Na6TiV2F18 (P-3m1)

The starting structure is that of Na2TiF6 (P-3m1), with the Ti on one of its sites replaced by V.

VASP relaxed the atoms and the lattice in PBE+U, with PBE PAW potentials (F, Na_pv, Ti_pv, V_pv), a 520 eV cutoff, Gaussian smearing of 0.05 eV, U = 3.25 eV on V d and 3×3×5 k-points along the computed cell's own vectors. r2SCAN was run once at that geometry, with no U, from the same starting spins. The spins are collinear and spin–orbit coupling is left out, so no moment has an orbital part. An atom's moment is the part within a sphere round it, so the atoms' moments needn't add up to the cell's. In a test, such moments on V to Ni lay typically 0.2 to 0.4 μB from measured ordered moments. In a test, a search of spin orders like the one below ended with antiparallel spins for three in four known antiferromagnets, and with parallel ones for seven in eight ferromagnets.

Computing times, on virtual CPUs of a shared Intel Xeon server
Method | k-points | Work | Runs | Total CPU time
PBE+U (VASP) | 3×3×5 | 1 cell of 27 atoms, relaxed | 3 | 2.4 h
r2SCAN (VASP) | 3×3×5 | 1 cell of 27 atoms, fixed geometry | 1 | 2.2 h
A total includes any relaxation, mostly from another method's geometry, and further runs for band edges, spin states, other properties or references, whose cells and meshes can differ.

The PBE+U formation energy is against the pure elements, each relaxed by the same method but with no U on V. It includes the fitted corrections of Wang et al. (2021) that the Materials Project uses: −0.462 eV for each F and −1.700 eV for each V. In a test on known compounds, such values lay typically 0.05 eV per atom from measured enthalpies, and over 0.18 in one case of ten. It doesn't show whether the crystal is stable against other compounds.

Net spin moment of the 27-atom cell: PBE+U gives 2.00 μB, r2SCAN gives 2.00 μB
Formation energy: PBE+U gives −3.212 eV/atom
Volume: PBE+U gives 14.02 Å³ per atom

In PBE+U the state given has parallel spins, and a gap at the computed k-points. Its spins started with sizes of 0.6 μB on Ti and 3 μB on V. The crystal was first relaxed from a start with parallel spins, and one other pattern of signs was then tried at that geometry. The first state is the one given. The other had antiparallel spins that cancel, and lay within 1 meV per atom of V of it, above or below. So small a difference leaves the true order open. The relaxation kept the symmetry of the atoms and their starting spins. Any distortions of under 0.02 Å were then averaged out.

The crystal is trigonal, P-3m1 (No. 164), with a = 9.701 Å, c = 4.645 Å. These and the sites are of the conventional cell, and the computed one has 27 atoms.

Element | Site | Position | Spin moment in PBE+U (μB) | Spin moment in r2SCAN (μB)
F | 6i | 0.1456, 0.5728, 0.2725 | 0.00 | 0.00
F | 6i | 0.4796, 0.2398, 0.2758 | 0.00 | 0.00
F | 6i | 0.0955, 0.1910, 0.2178 | 0.00 | 0.00
Na | 6g | 0, 0.3423, 0 | 0.00 | 0.00
Ti | 1a | 0, 0, 0 | 0.00 | 0.00
V | 2d | 1/3, 2/3, 0.4993 | 0.98 | 0.97